Relaxed structures: Ru2CuAl

The amount of Ge in Ru2CuAl was varied, by putting it in place of one Al atom in cells of 32 and 16 atoms. In each cell the atoms and the lattice relaxed.

Ge substituting for Al in Ru2CuAl (Pmn21), 25% Ge, relaxed in PBEsol (Quantum ESPRESSO):
16
Lattice="-4.3155 -0.004 -4.5763 4.3154 -0.004 -4.5763 4.3155 -5.2767 -0.0047" pbc="T T T"
Cu 3.237 -4.595 -8.401
Ru 1.073 -0.672 -7.693
Ge -1.079 -0.681 -6.08
Al 3.237 -0.681 -6.088
Ru 3.237 -3.319 -6.02
Ru 1.095 -4.632 -5.412
Ru 5.378 -4.632 -5.412
Cu 1.095 -2.014 -5.342
Cu 3.237 -4.587 -3.771
Ru -1.079 -1.926 -3.786
Ru 3.237 -1.942 -3.752
Al 1.063 -3.298 -3.082
Al 5.411 -3.298 -3.082
Ru 1.084 -0.668 -3.116
Ru 3.237 -3.323 -1.456
Cu 1.063 -2.01 -0.766
